Computed properties of Hf4Pd2AgAu5 (I4mm)

This crystal was derived from Hf2PdAu3 (P4mm) by replacing 16.7% of the Au by Ag in an ordered pattern.

Method
Structure relaxed by r2SCAN in the program VASP. Relaxed separately: PBEsol (VASP) and the machine-learned potential MACE-MPA-0.

Computing times, on virtual CPUs of a shared Intel Xeon server
Method | k-points | One run
r2SCAN (VASP) | 7×7×7 | 2.4 min on 6 CPUs
PBEsol (VASP) | 7×7×7 | 3.8 min on 2 CPUs
MACE-MPA-0 | n/a | under 1 s on 1 CPU
One run is the wall time to compute the 12-atom cell from scratch, at fixed geometry with those k-points, plus any analysis of its bands, orbitals and charges, which differs between methods.

The density of states is a broadened average over interpolated bands, and can be 20% or more from the value at the Fermi level itself.

Properties
Property | Method and value
Formation energy (eV/atom) | r2SCAN gives −0.673, PBEsol gives −0.675, MACE-MPA-0 gives −0.620
Volume per atom (Å³) | r2SCAN gives 17.85, PBEsol gives 17.47, MACE-MPA-0 gives 18.25
Bulk modulus (GPa) | MACE-MPA-0 gives 164
Density of states within 0.4 eV of E_F (states/eV per atom) | r2SCAN gives 0.29, PBEsol gives 0.33

It has no band gap in r2SCAN.

Stability
At 0 K, MACE-MPA-0 finds no imaginary vibration in a supercell of 48 atoms. Its r2SCAN energy of mixing from Hf2PdAu3 and Hf2PdAg3 in the P4mm structure is −8 meV/atom.

Structure
The crystal is tetragonal (I4mm). Its primitive cell in POSCAR format:
Hf4Pd2AgAu5
1.0
-3.5119 3.5119 0
-3.5119 -3.5119 0
3.5119 0 8.6845
Pd Hf Ag Au
2 4 1 5
Direct
0.1686 0.1686 0.3371
0.665 0.665 0.33
0.9986 0.9986 0.9973
0.5017 0.5017 0.0033
0.2435 0.7435 0.487
0.7435 0.2435 0.487
0.3326 0.3326 0.6652
0.8284 0.8284 0.6567
0.0816 0.5816 0.1632
0.5816 0.0816 0.1632
0.4145 0.9145 0.8291
0.9145 0.4145 0.8291